Relaxed structures: Sr2MnFeO6

In Sr2MnFeO6, every Fe atom was replaced by Al, V or Ni. Each began in the structure of Sr2MnFeO6, and the atoms and the lattice relaxed within its symmetry.

Sr2MnAlO6 (P4/mmm), held on the lattice of Sr2MnFeO6, spin-polarized, relaxed in PBEsol (VASP):
{"group": "P4/mmm", "cell": {"a": 3.793, "c": 7.597}, "sites": [["Al", "1c", 0.5, 0.5, 0], ["Mn", "1d", 0.5, 0.5, 0.5], ["O", "2e", 0, 0.5, 0.5], ["O", "2f", 0, 0.5, 0], ["O", "2h", 0.5, 0.5, 0.2582], ["Sr", "2g", 0, 0, 0.2475]]}
